Ce6Ga2ON (Fm-3m)

This crystal was derived from Ce3AlN (Pm-3m) by replacing Al by Ga, then replacing 50% of the N by O in an ordered pattern.

How was it computed?
Our DFT code relaxed the cell in PBEsol, with our DFT code's soft PAW datasets, plane waves to 420 eV, Gaussian smearing of 0.1 eV. A copy was also relaxed with the hybrid HSE06 (our DFT code) and the machine-learned potential MACE-MPA-0.

Computing times, on virtual CPUs of a shared Intel Xeon server
Method | k-points | One run
PBEsol (our DFT code) | 7×7×7 | 30 s on 4 CPUs
MS-PBEl (VASP) | 7×7×7 | not given
r2SCAN (our DFT code) | 7×7×7 | 92 s on 4 CPUs
HSE06 (our DFT code) | 7×7×7 | 12 min on 16 CPUs
MACE-MPA-0 | n/a | under 1 s on 1 CPU
One run is the wall time to compute the 10-atom cell from scratch, at fixed geometry with those k-points, plus any analysis of its bands, orbitals and charges, which differs between methods.

HSE06 tends to make a metal's bands too wide and its moments too large, so a GGA is often nearer to measurement. The spins were started parallel, and another order may lie lower.

What does the calculation predict?
Formation energy (eV/atom): PBEsol gives −1.064, MACE-MPA-0 gives −1.097
Spin moment per atom (μB): PBEsol gives 0.33, HSE06 gives 0.63
Volume per atom (Å³): PBEsol gives 21.43, MACE-MPA-0 gives 22.77
Bulk modulus (GPa): MACE-MPA-0 gives 71

It has no band gap in PBEsol, and the states at the Fermi level are mainly Ce f. It has none in HSE06 either.

What is known of its stability?
At 0 K, PBEsol finds no imaginary vibration at the zone centre, though MACE-MPA-0 finds a vibration that is very soft or unstable. Its PBEsol energy of mixing from Ce3GaN and Ce3GaO in the Pm-3m structure is −9 meV/atom.

Where are the atoms?
The crystal is cubic (Fm-3m). Its primitive cell in POSCAR format:
Ce6Ga2ON
1.0
4.7499 0 4.7499
0 4.7499 4.7499
-4.7499 0 4.7499
O N Ga Ce
1 1 2 6
Direct
0.25 0.5 0.75
0.75 0.5 0.25
0 0 0
0.5 0 0.5
0.9988 0.5 0.0012
0.5012 0.5 0.4988
0.5012 0.9976 0.0012
0.9988 0.0024 0.4988
0.9988 0.5 0.4988
0.5012 0.5 0.0012